Relaxed structures: NbW3Se8

In NbW3Se8, one Se atom in 16 (site 2 of 4) was replaced by Cl, As or I. All runs used one cell of 24 atoms, in which the atoms and the lattice relaxed.

Cl substituting for Se (site 2 of 4) in NbW3Se8 (Pmm2), 1 in 16, relaxed in r2SCAN+D3(BJ) (VASP):
24
Lattice="-6.6565 0 0 3.3282 0.0005 5.7682 0 12.7323 0.0011" pbc="T T T"
Se -4.994 1.659 0.982
Se -1.662 1.659 0.982
W -4.981 6.355 0.958
W -1.676 6.355 0.958
Se -4.992 11.082 0.983
Se -1.664 11.082 0.983
W -3.328 0.004 1.937
W 0 0.003 1.939
Se -3.328 4.689 1.931
Cl 0 4.787 1.926
Se -3.328 8.022 1.909
Se 0 8.004 1.926
Se -3.328 1.693 3.821
Se 0 1.696 3.819
W -3.328 6.361 3.847
Se -3.328 11.045 3.822
Se 0 11.045 3.823
W 0 6.355 3.861
Nb -1.663 0.004 4.786
Nb 1.663 0.004 4.786
Se -1.669 4.692 4.807
Se 1.669 4.692 4.807
Se -1.65 8.021 4.818
Se 1.65 8.021 4.818

Cl substituting for Se (site 2 of 4) in NbW3Se8 (Pmm2), 1 in 16, relaxed in rev-vdW-DF2 (VASP):
24
Lattice="-6.6543 0 0 3.3271 0.0004 5.7659 0 12.7543 0.001" pbc="T T T"
Se -4.993 1.681 0.981
Se -1.661 1.681 0.981
W -4.985 6.365 0.961
W -1.669 6.365 0.961
Se -4.99 11.079 0.981
Se -1.664 11.079 0.981
W -3.327 0.003 1.936
W 0 0.001 1.938
Se -3.327 4.675 1.93
Cl 0 4.789 1.925
Se 0 8.048 1.925
Se -3.327 8.057 1.908
Se -3.327 1.714 3.822
Se 0 1.718 3.819
W -3.327 6.373 3.845
Se -3.327 11.042 3.823
Se 0 11.043 3.823
W 0 6.366 3.852
Nb -1.663 0.003 4.786
Nb 1.663 0.003 4.786
Se -1.668 4.678 4.805
Se 1.668 4.678 4.805
Se -1.649 8.055 4.815
Se 1.649 8.055 4.815

As substituting for Se (site 2 of 4) in NbW3Se8 (Pmm2), 1 in 16, relaxed in r2SCAN+D3(BJ) (VASP):
24
Lattice="-6.6886 0 0 3.3443 0.0092 5.7946 0 12.8311 0.0204" pbc="T T T"
Se -5.039 1.653 0.977
Se -1.649 1.653 0.977
W -5.028 6.399 0.995
W -1.661 6.399 0.995
Se -5.032 11.212 0.999
Se -1.657 11.212 0.999
W -3.344 0.023 1.925
Se -3.344 4.761 1.95
W 0 0.016 2.016
As 0 4.745 1.959
Se -3.344 8.048 1.958
Se 0 8.056 1.95
Se -3.344 1.685 3.83
Se 0 1.78 3.822
W -3.344 6.402 3.882
W 0 6.406 3.871
Se 0 11.093 3.861
Se -3.344 11.189 3.853
Nb -1.605 0.026 4.763
Nb 1.605 0.026 4.763
Se -1.681 8.051 4.844
Se 1.681 8.051 4.844
Se -1.669 4.768 4.854
Se 1.669 4.768 4.854

As substituting for Se (site 2 of 4) in NbW3Se8 (Pmm2), 1 in 16, relaxed in rev-vdW-DF2 (VASP):
24
Lattice="-6.693 0 0 3.3465 0.0059 5.7955 0 12.8083 0.013" pbc="T T T"
Se -5.031 1.672 0.979
Se -1.662 1.672 0.979
W -5.029 6.389 0.986
W -1.664 6.389 0.986
Se -5.021 11.168 0.992
Se -1.672 11.168 0.992
Se -3.346 4.728 1.94
As 0 4.702 1.948
Se -3.346 8.059 1.95
Se 0 8.065 1.942
W -3.346 0.021 1.969
W 0 0.013 1.991
Se -3.346 1.735 3.841
Se 0 1.762 3.827
W -3.346 6.391 3.874
W 0 6.394 3.865
Se -3.346 11.111 3.855
Se 0 11.083 3.857
Nb -1.656 0.022 4.769
Nb 1.656 0.022 4.769
Se -1.669 4.734 4.846
Se 1.669 4.734 4.846
Se -1.681 8.06 4.838
Se 1.681 8.06 4.838

I substituting for Se (site 2 of 4) in NbW3Se8 (Pmm2), 1 in 16, relaxed in r2SCAN+D3(BJ) (VASP) (doubtful):
24
Lattice="-6.7003 0 0 3.3501 0.0002 5.8065 0 12.8451 0.0005" pbc="T T T"
Se -5.018 1.634 0.985
Se -1.683 1.634 0.985
W -4.998 6.454 0.955
W -1.702 6.454 0.955
Se -5.026 11.191 0.991
Se -1.674 11.191 0.991
I 0 4.535 1.939
Se -3.35 4.8 1.943
Se -3.35 8.122 1.931
Se 0 8.066 1.938
W 0 12.839 1.949
W -3.35 12.836 1.959
Se -3.35 1.683 3.846
Se -3.35 11.147 3.846
Se 0 11.158 3.845
Se 0 1.668 3.855
W -3.35 6.461 3.871
W 0 6.453 3.904
Se -1.68 4.801 4.838
Se 1.68 4.801 4.838
Se -1.67 8.12 4.843
Se 1.67 8.12 4.843
Nb -1.683 12.834 4.817
Nb 1.683 12.834 4.817

I substituting for Se (site 2 of 4) in NbW3Se8 (Pmm2), 1 in 16, relaxed in rev-vdW-DF2 (VASP):
24
Lattice="-6.7012 0 0 3.3506 0.0001 5.8066 0 12.8724 0.0002" pbc="T T T"
Se -5.018 1.655 0.983
Se -1.683 1.655 0.983
W -5 6.468 0.955
W -1.702 6.468 0.955
Se -5.027 11.196 0.99
Se -1.674 11.196 0.99
I 0 4.535 1.938
Se -3.351 4.788 1.942
Se 0 8.107 1.938
Se -3.351 8.158 1.932
W -3.351 12.862 1.959
W 0 12.866 1.95
Se -3.351 1.704 3.848
Se -3.351 11.151 3.848
Se 0 11.163 3.847
Se 0 1.688 3.858
W -3.351 6.474 3.871
W 0 6.468 3.902
Se -1.68 4.79 4.838
Se 1.68 4.79 4.838
Se -1.671 8.156 4.842
Se 1.671 8.156 4.842
Nb -1.683 12.86 4.817
Nb 1.683 12.86 4.817
